MgPbZn4Te6 (P3m1)

MgPbZn4Te6 was modelled from MgHgZn4Te6 (P3m1; itself made from ZnTe by substitution) by replacing Hg by Pb.

How was it computed?
VASP relaxed the cell in HSE06, with PBE PAW potentials (Mg, Zn, Te_GW, Pb_d), a 450 eV cutoff, Gaussian smearing of 0.02 eV, 25% exact exchange screened at 0.2 1/Å, and energies, forces and stresses corrected to twice the k-points along each axis by r2SCAN's change. A copy was also relaxed with r2SCAN (VASP).

Computing times, on virtual CPUs of a shared Intel Xeon server
Method | k-points | One run
HSE06 (VASP) | 4×4×1 | not given
r2SCAN (VASP) | 6×6×1 | not given
GLLB-SC (GPAW) | 6×6×1 | 1.8 min on 2 CPUs
DD-r2SCANH (VASP) | 4×4×1 | not given
G0W0@r2SCAN (VASP) | 3×3×1 | not given
evGW@r2SCAN (VASP) | 3×3×1 | not given
One run is the wall time to compute the 12-atom cell from scratch, at fixed geometry with those k-points, plus any analysis of its bands, orbitals and charges, which differs between methods. One run of DD-r2SCANH (VASP) leaves out the run for its permittivity. Semilocal runs correct the energies, forces and stresses of HSE06 (VASP) for a coarse k-mesh, and a single run's time leaves them out.

A machine-learned potential finds that this structure, once disturbed, distorts and gains at least 26 meV per atom. Spin-orbit coupling is left out of the properties listed below, though the crystal holds Pb and Te. The HSE06 k-mesh is coarse, which can put its gap about 0.05 eV off.

What does the calculation predict?
Band gap (eV): HSE06 gives 1.36, r2SCAN gives 0.89
Formation energy (eV/atom): HSE06 gives −0.590, r2SCAN gives −0.566
Volume per atom (Å³): HSE06 gives 32.26, r2SCAN gives 31.94
Harmonic-mean electron mass (m_e): r2SCAN gives 0.754

In HSE06 the gap is indirect; the valence edge is mainly Te p. evGW@r2SCAN tends to overestimate gaps. The self-consistent evGW@r2SCAN in the program VASP gives a band gap of 1.50 eV. Local-orbital LDA in the program SIESTA disagrees on the formation energy, giving −0.286 eV/atom. LDA+SOC in the program VASP disagrees on the band gap, giving 0.36 eV.

What is known of its stability?
At 0 K, the machine-learned potential PET-OMat-S+D3(BJ) finds a vibration that is very soft or unstable.

Where are the atoms?
The crystal is trigonal, P3m1 (No. 156), with a = 4.405 Å, c = 23.040 Å. Its sites are Mg 1b (1/3, 2/3, 0.0118); Zn 1c (2/3, 1/3, 0.1717), 1b (1/3, 2/3, 0.3251), 1c (2/3, 1/3, 0.4776), 1c (2/3, 1/3, 0.8519); Te 1b (1/3, 2/3, 0.1351), 1c (2/3, 1/3, 0.2889), 1b (1/3, 2/3, 0.4425), 1c (2/3, 1/3, 0.5948), 1b (1/3, 2/3, 0.8141), 1c (2/3, 1/3, 0.9688); Pb 1b (1/3, 2/3, 0.6675).